Relaxed structures: CeFeGe3

A uniaxial stress strained CeFeGe3 along [001]. Positive strain is tensile. The atoms and the rest of the lattice relaxed, so that the only stress is the imposed one.

CeFeGe3 (I4mm), relaxed in LDA (VASP):
{"group": "I4mm", "cell": {"a": 4.211, "c": 9.742}, "sites": [["Ce", "2a", 0, 0, 0.0022], ["Fe", "2a", 0, 0, 0.6748], ["Ge", "2a", 0, 0, 0.4477], ["Ge", "4b", 0, 0.5, 0.2647]]}

CeFeGe3 (I4mm), relaxed in rSCAN (VASP):
{"group": "I4mm", "cell": {"a": 4.257, "c": 9.875}, "sites": [["Ce", "2a", 0, 0, 0.001], ["Fe", "2a", 0, 0, 0.6749], ["Ge", "2a", 0, 0, 0.4485], ["Ge", "4b", 0, 0.5, 0.2648]]}

CeFeGe3 (I4mm), -2% uniaxial strain along [001], relaxed in r2SCAN (our DFT code):
{"group": "I4mm", "cell": {"a": 4.285, "c": 9.691}, "sites": [["Ce", "2a", 0, 0, 0.0024], ["Fe", "2a", 0, 0, 0.6754], ["Ge", "2a", 0, 0, 0.4456], ["Ge", "4b", 0, 0.5, 0.2653]]}

CeFeGe3 (I4mm), -2% uniaxial strain along [001], relaxed in PBEsol (our DFT code):
{"group": "I4mm", "cell": {"a": 4.256, "c": 9.612}, "sites": [["Ce", "2a", 0, 0, 0.0043], ["Fe", "2a", 0, 0, 0.6751], ["Ge", "2a", 0, 0, 0.4443], ["Ge", "4b", 0, 0.5, 0.2652]]}

CeFeGe3 (I4mm), -2% uniaxial strain along [001], relaxed in LDA (VASP):
{"group": "I4mm", "cell": {"a": 4.237, "c": 9.547}, "sites": [["Ce", "2a", 0, 0, 0.0035], ["Fe", "2a", 0, 0, 0.676], ["Ge", "2a", 0, 0, 0.4455], ["Ge", "4b", 0, 0.5, 0.2645]]}

CeFeGe3 (I4mm), -2% uniaxial strain along [001], relaxed in rSCAN (VASP):
{"group": "I4mm", "cell": {"a": 4.281, "c": 9.677}, "sites": [["Ce", "2a", 0, 0, 0.0025], ["Fe", "2a", 0, 0, 0.6757], ["Ge", "2a", 0, 0, 0.4462], ["Ge", "4b", 0, 0.5, 0.2648]]}

CeFeGe3 (I4mm), -2% uniaxial strain along [001], relaxed in HSE06 (our DFT code):
{"group": "I4mm", "cell": {"a": 4.253, "c": 9.6}, "sites": [["Ce", "2a", 0, 0, 0.0015], ["Fe", "2a", 0, 0, 0.6763], ["Ge", "2a", 0, 0, 0.4467], ["Ge", "4b", 0, 0.5, 0.2648]]}

CeFeGe3 (I4mm), -1% uniaxial strain along [001], relaxed in r2SCAN (our DFT code):
{"group": "I4mm", "cell": {"a": 4.273, "c": 9.79}, "sites": [["Ce", "2a", 0, 0, 0.0016], ["Fe", "2a", 0, 0, 0.675], ["Ge", "2a", 0, 0, 0.4469], ["Ge", "4b", 0, 0.5, 0.2653]]}

CeFeGe3 (I4mm), -1% uniaxial strain along [001], relaxed in PBEsol (our DFT code):
{"group": "I4mm", "cell": {"a": 4.243, "c": 9.71}, "sites": [["Ce", "2a", 0, 0, 0.0036], ["Fe", "2a", 0, 0, 0.6745], ["Ge", "2a", 0, 0, 0.4454], ["Ge", "4b", 0, 0.5, 0.2653]]}

CeFeGe3 (I4mm), -1% uniaxial strain along [001], relaxed in LDA (VASP):
{"group": "I4mm", "cell": {"a": 4.223, "c": 9.644}, "sites": [["Ce", "2a", 0, 0, 0.0028], ["Fe", "2a", 0, 0, 0.6754], ["Ge", "2a", 0, 0, 0.4466], ["Ge", "4b", 0, 0.5, 0.2646]]}

CeFeGe3 (I4mm), -1% uniaxial strain along [001], relaxed in rSCAN (VASP):
{"group": "I4mm", "cell": {"a": 4.268, "c": 9.776}, "sites": [["Ce", "2a", 0, 0, 0.0017], ["Fe", "2a", 0, 0, 0.6753], ["Ge", "2a", 0, 0, 0.4474], ["Ge", "4b", 0, 0.5, 0.2648]]}

CeFeGe3 (I4mm), -1% uniaxial strain along [001], relaxed in HSE06 (our DFT code):
{"group": "I4mm", "cell": {"a": 4.24, "c": 9.698}, "sites": [["Ce", "2a", 0, 0, 0.0008], ["Fe", "2a", 0, 0, 0.6759], ["Ge", "2a", 0, 0, 0.4479], ["Ge", "4b", 0, 0.5, 0.2648]]}

CeFeGe3 (I4mm), +1% uniaxial strain along [001], relaxed in r2SCAN (our DFT code):
{"group": "I4mm", "cell": {"a": 4.251, "c": 9.987}, "sites": [["Ce", "2a", 0, 0, 0.0002], ["Fe", "2a", 0, 0, 0.6743], ["Ge", "2a", 0, 0, 0.4492], ["Ge", "4b", 0, 0.5, 0.2652]]}

CeFeGe3 (I4mm), +1% uniaxial strain along [001], relaxed in PBEsol (our DFT code):
{"group": "I4mm", "cell": {"a": 4.219, "c": 9.906}, "sites": [["Ce", "2a", 0, 0, 0.0022], ["Fe", "2a", 0, 0, 0.6734], ["Ge", "2a", 0, 0, 0.4475], ["Ge", "4b", 0, 0.5, 0.2654]]}

CeFeGe3 (I4mm), +1% uniaxial strain along [001], relaxed in LDA (VASP):
{"group": "I4mm", "cell": {"a": 4.199, "c": 9.839}, "sites": [["Ce", "2a", 0, 0, 0.0016], ["Fe", "2a", 0, 0, 0.6743], ["Ge", "2a", 0, 0, 0.4487], ["Ge", "4b", 0, 0.5, 0.2648]]}

CeFeGe3 (I4mm), +1% uniaxial strain along [001], relaxed in rSCAN (VASP):
{"group": "I4mm", "cell": {"a": 4.246, "c": 9.973}, "sites": [["Ce", "2a", 0, 0, 0.0004], ["Fe", "2a", 0, 0, 0.6746], ["Ge", "2a", 0, 0, 0.4497], ["Ge", "4b", 0, 0.5, 0.2648]]}

CeFeGe3 (I4mm), +1% uniaxial strain along [001], relaxed in HSE06 (our DFT code):
{"group": "I4mm", "cell": {"a": 4.217, "c": 9.894}, "sites": [["Ce", "2a", 0, 0, 0.9993], ["Fe", "2a", 0, 0, 0.6751], ["Ge", "2a", 0, 0, 0.4502], ["Ge", "4b", 0, 0.5, 0.2648]]}

CeFeGe3 (I4mm), +2% uniaxial strain along [001], relaxed in r2SCAN (our DFT code):
{"group": "I4mm", "cell": {"a": 4.242, "c": 10.086}, "sites": [["Ce", "2a", 0, 0, 0.9996], ["Fe", "2a", 0, 0, 0.6741], ["Ge", "2a", 0, 0, 0.4503], ["Ge", "4b", 0, 0.5, 0.2651]]}

CeFeGe3 (I4mm), +2% uniaxial strain along [001], relaxed in PBEsol (our DFT code):
{"group": "I4mm", "cell": {"a": 4.208, "c": 10.004}, "sites": [["Ce", "2a", 0, 0, 0.0016], ["Fe", "2a", 0, 0, 0.673], ["Ge", "2a", 0, 0, 0.4485], ["Ge", "4b", 0, 0.5, 0.2655]]}

CeFeGe3 (I4mm), +2% uniaxial strain along [001], relaxed in LDA (VASP):
{"group": "I4mm", "cell": {"a": 4.188, "c": 9.936}, "sites": [["Ce", "2a", 0, 0, 0.001], ["Fe", "2a", 0, 0, 0.6738], ["Ge", "2a", 0, 0, 0.4497], ["Ge", "4b", 0, 0.5, 0.2648]]}

CeFeGe3 (I4mm), +2% uniaxial strain along [001], relaxed in rSCAN (VASP):
{"group": "I4mm", "cell": {"a": 4.237, "c": 10.072}, "sites": [["Ce", "2a", 0, 0, 0.9997], ["Fe", "2a", 0, 0, 0.6743], ["Ge", "2a", 0, 0, 0.4508], ["Ge", "4b", 0, 0.5, 0.2647]]}

CeFeGe3 (I4mm), +2% uniaxial strain along [001], relaxed in HSE06 (our DFT code):
{"group": "I4mm", "cell": {"a": 4.207, "c": 9.992}, "sites": [["Ce", "2a", 0, 0, 0.9985], ["Fe", "2a", 0, 0, 0.6748], ["Ge", "2a", 0, 0, 0.4513], ["Ge", "4b", 0, 0.5, 0.2647]]}

CeFeGe3 (I4mm), +2% uniaxial strain along [001], other dimensions held, relaxed in r2SCAN (our DFT code):
{"group": "I4mm", "cell": {"a": 4.261, "c": 10.086}, "sites": [["Ce", "2a", 0, 0, 0.999], ["Fe", "2a", 0, 0, 0.6746], ["Ge", "2a", 0, 0, 0.4506], ["Ge", "4b", 0, 0.5, 0.2649]]}

CeFeGe3 (I4mm), +2% uniaxial strain along [001], other dimensions held, relaxed in PBEsol (our DFT code):
{"group": "I4mm", "cell": {"a": 4.23, "c": 10.004}, "sites": [["Ce", "2a", 0, 0, 0.0011], ["Fe", "2a", 0, 0, 0.6737], ["Ge", "2a", 0, 0, 0.4489], ["Ge", "4b", 0, 0.5, 0.2652]]}

CeFeGe3 (I4mm), +2% uniaxial strain along [001], other dimensions held, relaxed in LDA (VASP):
{"group": "I4mm", "cell": {"a": 4.21, "c": 9.936}, "sites": [["Ce", "2a", 0, 0, 0.0003], ["Fe", "2a", 0, 0, 0.6746], ["Ge", "2a", 0, 0, 0.4501], ["Ge", "4b", 0, 0.5, 0.2645]]}

CeFeGe3 (I4mm), +2% uniaxial strain along [001], other dimensions held, relaxed in rSCAN (VASP):
{"group": "I4mm", "cell": {"a": 4.257, "c": 10.072}, "sites": [["Ce", "2a", 0, 0, 0.9992], ["Fe", "2a", 0, 0, 0.6749], ["Ge", "2a", 0, 0, 0.4511], ["Ge", "4b", 0, 0.5, 0.2645]]}

CeFeGe3 (I4mm), +2% uniaxial strain along [001], other dimensions held, relaxed in HSE06 (our DFT code):
{"group": "I4mm", "cell": {"a": 4.228, "c": 9.992}, "sites": [["Ce", "2a", 0, 0, 0.9979], ["Fe", "2a", 0, 0, 0.6755], ["Ge", "2a", 0, 0, 0.4516], ["Ge", "4b", 0, 0.5, 0.2645]]}
